Relaxed structures: CuMoO4

In CuMoO4, every O atom was replaced by S or Se. Each began in the structure of CuMoO4, and the atoms and the lattice relaxed within its symmetry.

CuMoO4 (P-1), spin-polarized, not the ground state, relaxed in PBEsol:
{"group": "P-1", "cell": {"a": 4.7, "b": 4.844, "c": 5.87, "alpha": 87.95, "beta": 81.17, "gamma": 86.98}, "sites": [["Cu", "2i", 0.0103, 0.2486, 0.3478], ["Mo", "2i", 0.4693, 0.255, 0.8273], ["O", "2i", 0.2336, 0.9048, 0.3803], ["O", "2i", 0.247, 0.4324, 0.6482], ["O", "2i", 0.2797, 0.9503, 0.9118], ["O", "2i", 0.2863, 0.4267, 0.1218]]}

CuMoO4 (P-1), spin-polarized, not the ground state, relaxed in HISS:
{"group": "P-1", "cell": {"a": 4.785, "b": 4.836, "c": 5.899, "alpha": 88.6, "beta": 79.38, "gamma": 86.63}, "sites": [["Cu", "2i", 0.0119, 0.2449, 0.3463], ["Mo", "2i", 0.4635, 0.2594, 0.8264], ["O", "2i", 0.2342, 0.897, 0.3768], ["O", "2i", 0.2536, 0.4325, 0.6555], ["O", "2i", 0.2867, 0.9609, 0.9095], ["O", "2i", 0.2919, 0.4269, 0.1235]]}

CuMoSe4 (P-1), relaxed in HISS:
{"group": "P-1", "cell": {"a": 5.437, "b": 6.388, "c": 7.15, "alpha": 93.96, "beta": 91.34, "gamma": 90.42}, "sites": [["Cu", "2i", 0.0374, 0.3068, 0.6054], ["Mo", "2i", 0.4595, 0.8119, 0.8728], ["Se", "2i", 0.1918, 0.4607, 0.9171], ["Se", "2i", 0.209, 0.9455, 0.1228], ["Se", "2i", 0.241, 0.9302, 0.629], ["Se", "2i", 0.3384, 0.4497, 0.3903]]}
